Relaxed structures: VWN2

One point defect at a time was put into VWN2: N vacancy; W vacancy. The perfect cell has 32 atoms. Its lattice was held, and the atoms relaxed.

A neutral N vacancy in VWN2 (Imm2), 32-atom cell, relaxed in r2SCAN:
31
Lattice="0 -5.4893 -4.8527 0 -5.4893 4.8527 -5.6256 0 4.8527" pbc="T T T"
N 0 -6.85 -3.242
W -1.387 -5.468 -2.433
N -1.405 -6.858 -0.809
N -1.403 -4.11 -0.821
W 0 -8.257 0.01
W -2.798 -8.234 -0.002
V -2.826 -5.486 0.011
V 0 -5.497 -0.001
W 0 -2.74 -0.018
V 0 -0.011 -0.004
N -2.799 -9.603 1.63
N -2.821 -6.855 1.608
N 0 -6.891 1.625
N -2.827 -4.114 1.63
N 0 -4.122 1.606
N -2.805 -1.366 1.608
V -4.224 -8.234 2.432
V -1.429 -8.234 2.438
W -4.239 -5.468 2.42
W -1.406 -5.496 2.416
V -4.197 -2.744 2.438
V -1.402 -2.745 2.432
N -4.22 -6.858 4.044
N -1.418 -6.863 4.046
N -4.222 -4.11 4.032
N -4.208 -1.374 4.046
N -4.231 -9.615 4.053
N -1.394 -4.125 4.053
W -2.828 -8.234 4.851
V -2.799 -5.486 4.864
W -4.219 -5.496 7.269

A neutral N vacancy in VWN2 (Imm2), 32-atom cell, relaxed in PBEsol:
31
Lattice="0 -5.4652 -4.8277 0 -5.4652 4.8277 -5.5989 0 4.8277" pbc="T T T"
N 0 -6.813 -3.228
W -1.382 -5.448 -2.421
N -1.397 -6.827 -0.805
N -1.394 -4.094 -0.819
W -2.787 -8.198 -0.002
W 0 -8.219 0.01
V -2.809 -5.462 0.008
V 0 -5.473 -0.002
W 0 -2.728 -0.015
V 0 -0.019 -0.01
N -2.784 -9.557 1.622
N 0 -6.872 1.62
N -2.807 -6.828 1.604
N -2.815 -4.092 1.622
N 0 -4.101 1.599
N -2.792 -1.363 1.604
V -4.204 -8.198 2.419
V -1.424 -8.19 2.427
W -1.4 -5.47 2.405
W -4.217 -5.448 2.407
V -4.175 -2.725 2.427
V -1.395 -2.733 2.419
N -4.211 -9.576 4.034
N -4.202 -6.827 4.023
N -1.412 -6.83 4.024
N -4.205 -4.094 4.009
N -1.388 -4.111 4.034
N -4.187 -1.365 4.024
W -2.812 -8.198 4.826
V -2.79 -5.462 4.836
W -4.199 -5.47 7.232

A neutral W vacancy in VWN2 (Imm2), 32-atom cell, relaxed in r2SCAN:
{"group": "Fmm2", "cell": {"a": 10.979, "b": 11.251, "c": 9.705}, "sites": [["N", "8d", 0.123, 0, 0.9186], ["N", "8d", 0.1313, 0, 0.4186], ["N", "16e", 0.1237, 0.2476, 0.4159], ["N", "16e", 0.1238, 0.1246, 0.6667], ["N", "16e", 0.1312, 0.128, 0.1671], ["V", "8b", 0.25, 0.25, 0.2471], ["V", "8c", 0, 0.1226, 0.4974], ["V", "8c", 0, 0.1253, 0.0012], ["V", "8d", 0.2417, 0, 0.2507], ["W", "4a", 0, 0, 0.7504], ["W", "8c", 0, 0.2467, 0.2488], ["W", "16e", 0.2495, 0.1246, 0.0007]]}

A neutral W vacancy in VWN2 (Imm2), 32-atom cell, relaxed in PBEsol:
{"group": "Fmm2", "cell": {"a": 10.93, "b": 11.198, "c": 9.655}, "sites": [["N", "8d", 0.1228, 0, 0.9188], ["N", "8d", 0.1302, 0, 0.4181], ["N", "16e", 0.1233, 0.2476, 0.416], ["N", "16e", 0.1241, 0.1246, 0.6667], ["N", "16e", 0.1307, 0.1276, 0.1672], ["V", "8b", 0.25, 0.25, 0.247], ["V", "8c", 0, 0.1225, 0.4977], ["V", "8c", 0, 0.1256, 0.0014], ["V", "8d", 0.242, 0, 0.2505], ["W", "4a", 0, 0, 0.7506], ["W", "8c", 0, 0.2468, 0.2487], ["W", "16e", 0.2496, 0.1246, 0.0007]]}
